Relaxed structures: RbCaCl3

One point defect at a time was put into RbCaCl3: Ca vacancy; Rb-on-Ca antisite; Ca-on-Rb antisite. The perfect cell has 40 atoms. Its lattice was held, and the atoms relaxed.

RbCaCl3 (R3c), relaxed in r2SCAN+D3(BJ):
{"group": "R3c", "cell": {"a": 7.565, "c": 18.024}, "sites": [["Ca", "6a", 0, 0, 0.2477], ["Cl", "18b", 0.1018, 0.3335, 0.3309], ["Rb", "6a", 0, 0, 0.498]]}

A neutral Ca vacancy in RbCaCl3 (R3c), 40-atom cell, spin-polarized, relaxed in r2SCAN:
{"group": "R3", "cell": {"a": 15.207, "c": 18.178}, "sites": [["Ca", "3a", 0, 0, 0.7477], ["Ca", "9b", 0.1667, 0.8333, 0.081], ["Ca", "9b", 0.1667, 0.8333, 0.581], ["Cl", "9b", 0.0125, 0.7839, 0.9851], ["Cl", "9b", 0.0166, 0.734, 0.4804], ["Cl", "9b", 0.0359, 0.8723, 0.6604], ["Cl", "9b", 0.0674, 0.3842, 0.6816], ["Cl", "9b", 0.0815, 0.1681, 0.1679], ["Cl", "9b", 0.1172, 0.438, 0.177], ["Cl", "9b", 0.1636, 0.036, 0.8351], ["Cl", "9b", 0.1681, 0.0866, 0.3273], ["Rb", "3a", 0, 0, 0.5027], ["Rb", "3a", 0, 0, 0.9932], ["Rb", "9b", 0.0225, 0.5078, 0.9952], ["Rb", "9b", 0.1745, 0.8187, 0.8334]]}

A neutral Ca vacancy in RbCaCl3 (R3c), 40-atom cell, spin-polarized, relaxed in PBEsol:
{"group": "R3", "cell": {"a": 15.062, "c": 18.026}, "sites": [["Ca", "3a", 0, 0, 0.7478], ["Ca", "9b", 0, 0.5, 0.2477], ["Ca", "9b", 0.1667, 0.3334, 0.081], ["Cl", "9b", 0.0128, 0.7846, 0.9846], ["Cl", "9b", 0.0175, 0.7337, 0.4795], ["Cl", "9b", 0.0343, 0.8716, 0.6596], ["Cl", "9b", 0.0669, 0.3827, 0.6825], ["Cl", "9b", 0.0823, 0.1691, 0.1685], ["Cl", "9b", 0.118, 0.4385, 0.1775], ["Cl", "9b", 0.1627, 0.0343, 0.836], ["Cl", "9b", 0.1692, 0.0868, 0.3266], ["Rb", "3a", 0, 0, 0.507], ["Rb", "3a", 0, 0, 0.989], ["Rb", "9b", 0.0244, 0.5087, 0.9946], ["Rb", "9b", 0.1752, 0.8177, 0.834]]}

A neutral Ca vacancy in RbCaCl3 (R3c), 40-atom cell, spin-polarized, relaxed in r2SCAN+D3(BJ):
{"group": "R3", "cell": {"a": 15.13, "c": 18.024}, "sites": [["Ca", "3a", 0, 0, 0.7477], ["Ca", "9b", 0.1666, 0.8333, 0.081], ["Ca", "9b", 0.1667, 0.3333, 0.581], ["Cl", "9b", 0.0131, 0.7853, 0.9845], ["Cl", "9b", 0.017, 0.7331, 0.4797], ["Cl", "9b", 0.0346, 0.8708, 0.6605], ["Cl", "9b", 0.0665, 0.3829, 0.6823], ["Cl", "9b", 0.0807, 0.1668, 0.1682], ["Cl", "9b", 0.1186, 0.4388, 0.1776], ["Cl", "9b", 0.1637, 0.0344, 0.835], ["Cl", "9b", 0.1668, 0.0861, 0.3272], ["Rb", "3a", 0, 0, 0.5006], ["Rb", "3a", 0, 0, 0.9947], ["Rb", "9b", 0.0227, 0.5077, 0.9953], ["Rb", "9b", 0.1744, 0.8183, 0.8334]]}

A neutral Rb-on-Ca antisite in RbCaCl3 (R3c), 40-atom cell, spin-polarized, relaxed in r2SCAN:
{"group": "R3", "cell": {"a": 15.207, "c": 18.178}, "sites": [["Ca", "3a", 0, 0, 0.748], ["Ca", "9b", 0.0002, 0.5, 0.2479], ["Ca", "9b", 0.1667, 0.3335, 0.081], ["Cl", "9b", 0.0163, 0.228, 0.4823], ["Cl", "9b", 0.0201, 0.1711, 0.147], ["Cl", "9b", 0.0208, 0.2893, 0.9752], ["Cl", "9b", 0.0655, 0.6873, 0.1868], ["Cl", "9b", 0.0804, 0.9123, 0.6664], ["Cl", "9b", 0.1213, 0.6828, 0.6797], ["Cl", "9b", 0.1679, 0.0801, 0.8297], ["Cl", "9b", 0.1715, 0.1507, 0.3472], ["Rb", "3a", 0, 0, 0.0124], ["Rb", "3a", 0, 0, 0.2472], ["Rb", "3a", 0, 0, 0.4818], ["Rb", "9b", 0.0258, 0.5229, 0.4982], ["Rb", "9b", 0.1704, 0.3593, 0.3314]]}

A neutral Rb-on-Ca antisite in RbCaCl3 (R3c), 40-atom cell, spin-polarized, relaxed in PBEsol:
{"group": "R3", "cell": {"a": 15.062, "c": 18.026}, "sites": [["Ca", "3a", 0, 0, 0.7479], ["Ca", "9b", 0.0001, 0.5, 0.2478], ["Ca", "9b", 0.1667, 0.3335, 0.081], ["Cl", "9b", 0.0162, 0.2278, 0.4825], ["Cl", "9b", 0.0183, 0.1693, 0.1447], ["Cl", "9b", 0.0217, 0.2908, 0.9741], ["Cl", "9b", 0.0648, 0.6883, 0.1879], ["Cl", "9b", 0.0808, 0.9122, 0.6669], ["Cl", "9b", 0.1214, 0.6827, 0.6796], ["Cl", "9b", 0.1684, 0.0806, 0.8292], ["Cl", "9b", 0.1696, 0.1507, 0.3496], ["Rb", "3a", 0, 0, 0.0135], ["Rb", "3a", 0, 0, 0.2472], ["Rb", "3a", 0, 0, 0.4808], ["Rb", "9b", 0.0261, 0.5229, 0.4975], ["Rb", "9b", 0.1704, 0.3595, 0.332]]}

A neutral Rb-on-Ca antisite in RbCaCl3 (R3c), 40-atom cell, spin-polarized, relaxed in r2SCAN+D3(BJ):
{"group": "R3", "cell": {"a": 15.13, "c": 18.024}, "sites": [["Ca", "3a", 0, 0, 0.748], ["Ca", "9b", 0.0002, 0.5, 0.2479], ["Ca", "9b", 0.1667, 0.3336, 0.081], ["Cl", "9b", 0.0167, 0.2274, 0.4817], ["Cl", "9b", 0.0192, 0.1714, 0.1477], ["Cl", "9b", 0.021, 0.2899, 0.9748], ["Cl", "9b", 0.0653, 0.6875, 0.1871], ["Cl", "9b", 0.0798, 0.912, 0.6662], ["Cl", "9b", 0.1223, 0.6833, 0.6804], ["Cl", "9b", 0.1676, 0.0794, 0.8301], ["Cl", "9b", 0.1719, 0.152, 0.3463], ["Rb", "3a", 0, 0, 0.0118], ["Rb", "3a", 0, 0, 0.2472], ["Rb", "3a", 0, 0, 0.4823], ["Rb", "9b", 0.0263, 0.5238, 0.4985], ["Rb", "9b", 0.1701, 0.3599, 0.3312]]}

A neutral Ca-on-Rb antisite in RbCaCl3 (R3c), 40-atom cell, spin-polarized, relaxed in r2SCAN:
{"group": "R3", "cell": {"a": 15.207, "c": 18.178}, "sites": [["Ca", "3a", 0, 0, 0.0351], ["Ca", "3a", 0, 0, 0.2522], ["Ca", "3a", 0, 0, 0.7669], ["Ca", "9b", 0.0006, 0.4987, 0.249], ["Ca", "9b", 0.0022, 0.5045, 0.7468], ["Cl", "9b", 0.0151, 0.2878, 0.9853], ["Cl", "9b", 0.0313, 0.1513, 0.152], ["Cl", "9b", 0.055, 0.6794, 0.1786], ["Cl", "9b", 0.0656, 0.8993, 0.6673], ["Cl", "9b", 0.1175, 0.4477, 0.1624], ["Cl", "9b", 0.1435, 0.6807, 0.6763], ["Cl", "9b", 0.1699, 0.1305, 0.3288], ["Cl", "9b", 0.1937, 0.0761, 0.8119], ["Rb", "3a", 0, 0, 0.5141], ["Rb", "9b", 0.0176, 0.5084, 0.4976], ["Rb", "9b", 0.169, 0.3493, 0.3239]]}

A neutral Ca-on-Rb antisite in RbCaCl3 (R3c), 40-atom cell, spin-polarized, relaxed in PBEsol:
{"group": "R3", "cell": {"a": 15.062, "c": 18.026}, "sites": [["Ca", "3a", 0, 0, 0.044], ["Ca", "3a", 0, 0, 0.2554], ["Ca", "3a", 0, 0, 0.7559], ["Ca", "9b", 0.0037, 0.5059, 0.7476], ["Ca", "9b", 0.1668, 0.3359, 0.5813], ["Cl", "9b", 0.0163, 0.2871, 0.9846], ["Cl", "9b", 0.0309, 0.1519, 0.1553], ["Cl", "9b", 0.0516, 0.6804, 0.1803], ["Cl", "9b", 0.0663, 0.8988, 0.664], ["Cl", "9b", 0.1143, 0.4455, 0.162], ["Cl", "9b", 0.15, 0.6807, 0.6768], ["Cl", "9b", 0.1668, 0.1306, 0.3347], ["Cl", "9b", 0.1884, 0.0764, 0.8117], ["Rb", "3a", 0, 0, 0.502], ["Rb", "9b", 0.0194, 0.507, 0.4952], ["Rb", "9b", 0.1676, 0.3501, 0.3234]]}

A neutral Ca-on-Rb antisite in RbCaCl3 (R3c), 40-atom cell, spin-polarized, relaxed in r2SCAN+D3(BJ):
{"group": "R3", "cell": {"a": 15.13, "c": 18.024}, "sites": [["Ca", "3a", 0, 0, 0.034], ["Ca", "3a", 0, 0, 0.2522], ["Ca", "3a", 0, 0, 0.7688], ["Ca", "9b", 0.0015, 0.4994, 0.2492], ["Ca", "9b", 0.0025, 0.5046, 0.7468], ["Cl", "9b", 0.015, 0.2883, 0.985], ["Cl", "9b", 0.0302, 0.1514, 0.1521], ["Cl", "9b", 0.0542, 0.6799, 0.1789], ["Cl", "9b", 0.0645, 0.8987, 0.6679], ["Cl", "9b", 0.1184, 0.4491, 0.1617], ["Cl", "9b", 0.1443, 0.6804, 0.6757], ["Cl", "9b", 0.1701, 0.1314, 0.3288], ["Cl", "9b", 0.1945, 0.0759, 0.8119], ["Rb", "3a", 0, 0, 0.514], ["Rb", "9b", 0.0181, 0.5087, 0.4977], ["Rb", "9b", 0.1685, 0.3487, 0.3239]]}
